Na2LiFe6F18 (P321)

The starting structure is that of LiMn2F6 (P321), with Mn replaced by Fe, and the Li on one of its sites replaced by Na.

VASP relaxed the atoms and the lattice in PBE+U, with PBE PAW potentials (Li_sv, F, Na_pv, Fe_pv), a 520 eV cutoff, Gaussian smearing of 0.05 eV, U = 5.3 eV on Fe d and 3×3×5 k-points along the computed cell's own vectors. r2SCAN was run once at that geometry, with no U, from the same starting spins. The spins are collinear and spin–orbit coupling is left out, so no moment has an orbital part. An atom's moment is the part within a sphere round it, so the atoms' moments needn't add up to the cell's. In a test, such moments on V to Ni lay typically 0.2 to 0.4 μB from measured ordered moments. In a test, a search of spin orders like the one below ended with antiparallel spins for three in four known antiferromagnets, and with parallel ones for seven in eight ferromagnets.

Computing times, on virtual CPUs of a shared server
Method | k-points | Work | Runs | Total CPU time
PBE+U (VASP) | 3×3×5 | 1 cell of 27 atoms, relaxed | 6 | 9 h
r2SCAN (VASP) | 3×3×5 | 1 cell of 27 atoms, fixed geometry | 1 | 2.2 h
A total includes any relaxation, mostly from another method's geometry, and further runs for band edges, spin states, other properties or references, whose cells and meshes can differ.

The PBE+U formation energy is against the pure elements, each relaxed by the same method but with no U on Fe. It includes the fitted corrections of Wang et al. (2021) that the Materials Project uses: −0.462 eV for each F and −2.256 eV for each Fe. In a test on known compounds, such values lay typically 0.05 eV per atom from measured enthalpies, and over 0.18 in one case of ten. It doesn't show whether the crystal is stable against other compounds.

The crystal is trigonal, P321 (No. 150), with a = 9.055 Å, c = 4.640 Å. These and the sites are of the conventional cell, and the computed one has 27 atoms.

Element | Site | Position | Spin moment in PBE+U (μB) | Spin moment in r2SCAN (μB)
Li | 1a | 0, 0, 0 | 0.00 | 0.00
F | 6g | 0.2221, 0.1090, 0.2405 | 0.07 | 0.06
F | 6g | 0.2139, 0.4177, 0.2731 | 0.05 | 0.03
F | 6g | 0.5171, 0.0870, 0.2583 | 0.06 | 0.05
Na | 2d | 2/3, 1/3, 0.4904 | 0.00 | 0.00
Fe | 3e | 0, 0.6528, 0 | −3.77 | −3.80
Fe | 3f | 0, 0.3082, 1/2 | 4.42 | 4.19

Property | Method and value
Net spin moment of the 27-atom cell | PBE+U gives 3.00 μB, r2SCAN gives 2.00 μB
Formation energy | PBE+U gives −2.734 eV/atom
Volume | PBE+U gives 12.20 Å³ per atom

In PBE+U the state given has antiparallel spins that don't cancel, and a gap at the computed k-points. Its spins started with sizes of 5 μB on Fe. The crystal was first relaxed from a start with parallel spins, and two other patterns of signs were then tried at that geometry. The lower lay 43 meV per atom of Fe below the first state, so it was relaxed in its turn and is the one given. The first had parallel spins, with a net moment of 27.00 μB for this cell. An order that wasn't tried may lie lower. The relaxation kept the symmetry of the atoms and their starting spins. Any distortions of under 0.02 Å were then averaged out. r2SCAN reached another spin state than PBE+U did.